Relaxed structures: La4Te3S

In La4Te3S, one La atom in 16 (next to 6 Te) was replaced by Y or Ce. All runs used one cell of 32 atoms, in which the atoms and the lattice relaxed.

Y substituting for La (next to 6 Te) in La4Te3S (R-3m), 1 in 16, relaxed in r2SCAN:
{"group": "R3m", "cell": {"a": 8.866, "c": 44.611}, "sites": [["La", "3a", 0, 0, 0.3682], ["La", "3a", 0, 0, 0.6329], ["La", "3a", 0, 0, 0.8741], ["La", "9b", 0.0001, 0.5, 0.1239], ["La", "9b", 0.0002, 0.5001, 0.367], ["La", "9b", 0.1669, 0.3338, 0.2092], ["La", "9b", 0.167, 0.3341, 0.9666], ["S", "3a", 0, 0, 0.0001], ["S", "9b", 0.0012, 0.5006, 0.0004], ["Te", "3a", 0, 0, 0.2541], ["Te", "3a", 0, 0, 0.4998], ["Te", "3a", 0, 0, 0.7459], ["Te", "9b", 0.0104, 0.5052, 0.7472], ["Te", "9b", 0.1681, 0.3362, 0.5871], ["Te", "9b", 0.1713, 0.3426, 0.8319], ["Y", "3a", 0, 0, 0.1245]]}

Y substituting for La (next to 6 Te) in La4Te3S (R-3m), 1 in 16, relaxed in PBEsol:
{"group": "R3m", "cell": {"a": 8.711, "c": 44.046}, "sites": [["La", "3a", 0, 0, 0.3685], ["La", "3a", 0, 0, 0.6328], ["La", "3a", 0, 0, 0.8745], ["La", "9b", 0.0002, 0.5001, 0.3671], ["La", "9b", 0.0003, 0.5002, 0.1236], ["La", "9b", 0.1667, 0.3335, 0.2095], ["La", "9b", 0.167, 0.3341, 0.9665], ["S", "3a", 0, 0, 0.0001], ["S", "9b", 0.0013, 0.5006, 0.0004], ["Te", "3a", 0, 0, 0.2543], ["Te", "3a", 0, 0, 0.4999], ["Te", "3a", 0, 0, 0.7457], ["Te", "9b", 0.0105, 0.5053, 0.747], ["Te", "9b", 0.1681, 0.3363, 0.5873], ["Te", "9b", 0.1711, 0.3421, 0.832], ["Y", "3a", 0, 0, 0.1242]]}
